Relaxed structures: ZrWSi

In ZrWSi, every Si atom was replaced by C or Ge. Each began in the structure of ZrWSi, and the atoms and the lattice relaxed within its symmetry.

ZrWGe (Ima2), held on the lattice of ZrWSi, relaxed in PBEsol (Quantum ESPRESSO):
{"group": "Ima2", "cell": {"a": 5.102, "b": 6.236, "c": 6.144}, "sites": [["Ge", "4a", 0, 0, 0.2407], ["W", "4b", 0.25, 0.6748, 0.4124], ["Zr", "4b", 0.25, 0.1523, 0.5969]]}
